Relaxed structures: TiSTe

Biaxial strain was applied to a sheet of TiSTe in its plane. Positive strain is tensile. Only the atoms relaxed in the strained cells.

A sheet of TiSTe, relaxed in PBE:
3
Lattice="3.5945 0 0 -1.7973 3.1129 0 0 0 16.1646" pbc="T T F"
Te 1.797 1.038 6.517
Ti 0 0 8.416
S 0 2.075 9.629

A sheet of TiSTe, -2% biaxial strain in its plane, relaxed in PBE:
3
Lattice="3.5226 0 0 -1.7613 3.0507 0 0 0 16.1646" pbc="T T F"
Te 1.761 1.017 6.484
Ti 0 0 8.408
S 0 2.034 9.669

A sheet of TiSTe, -1% biaxial strain in its plane, relaxed in PBE:
3
Lattice="3.5585 0 0 -1.7793 3.0818 0 0 0 16.1646" pbc="T T F"
Te 1.779 1.027 6.5
Ti 0 0 8.412
S 0 2.055 9.649

A sheet of TiSTe, +1% biaxial strain in its plane, relaxed in PBE:
3
Lattice="3.6304 0 0 -1.8152 3.1441 0 0 0 16.1646" pbc="T T F"
Te 1.815 1.048 6.533
Ti 0 0 8.419
S 0 2.096 9.609

A sheet of TiSTe, +2% biaxial strain in its plane, relaxed in PBE:
3
Lattice="3.6664 0 0 -1.8332 3.1752 0 0 0 16.1646" pbc="T T F"
Te 1.833 1.058 6.548
Ti 0 0 8.423
S 0 2.117 9.59
